Crystal record: CrMoC2 (R-3m)

This crystal was derived from TiMoC2 (R-3m) by replacing Ti by Cr.

GPAW relaxed the cell in PBE, with GPAW's PBE PAW data sets, plane waves to 550 eV, Gaussian smearing of 0.1 eV. That geometry also served for r2SCAN (VASP). A copy was also relaxed with the machine-learned potential PET-OMat-S.

Computing times, on virtual CPUs of a shared server
Method | k-points | One run
PBE (GPAW) | 13×13×13 | 2.7 min on 8 CPUs
r2SCAN (VASP) | 13×13×13 | not given
PET-OMat-S | n/a | under 1 s on 1 CPU
One run is the wall time to compute the 4-atom cell from scratch, at fixed geometry with those k-points, plus any analysis of its bands, orbitals and charges, which differs between methods.

A machine-learned potential finds that this structure, once disturbed, distorts and gains at least 8 meV per atom. The formation energy's elemental references include diamond-cubic C. Bulk CrMoC2 was computed with parallel spins. At its relaxed geometry under PBE, one antiparallel start ends about 105 meV per magnetic atom higher, and no other order was tried.

The crystal is trigonal (R-3m). Its primitive cell in fractional coordinates:
a, b, c = 3.029, 3.029, 5.138 Å; α, β, γ = 107.14°, 107.14°, 60°
C 0.7448 0.7448 0.2344
C 0.2552 0.2552 0.7656
Cr 0 0 0
Mo 0.5 0.5 0.5

Property | Method and value
Formation energy (eV/atom) | PBE gives 0.082, PET-OMat-S gives 0.121
Spin moment per atom (μB) | PBE gives 0.43, r2SCAN gives 0.47
Volume per atom (Å³) | PBE gives 9.60, PET-OMat-S gives 9.51
Bulk modulus (GPa) | PET-OMat-S gives 252

It has no band gap in PBE, and the states at the Fermi level are mainly Cr d and Mo d.

At 0 K, PET-OMat-S finds it unstable, with imaginary vibration at the zone centre (down to 55i cm⁻¹). In PBE it is unstable against its elements.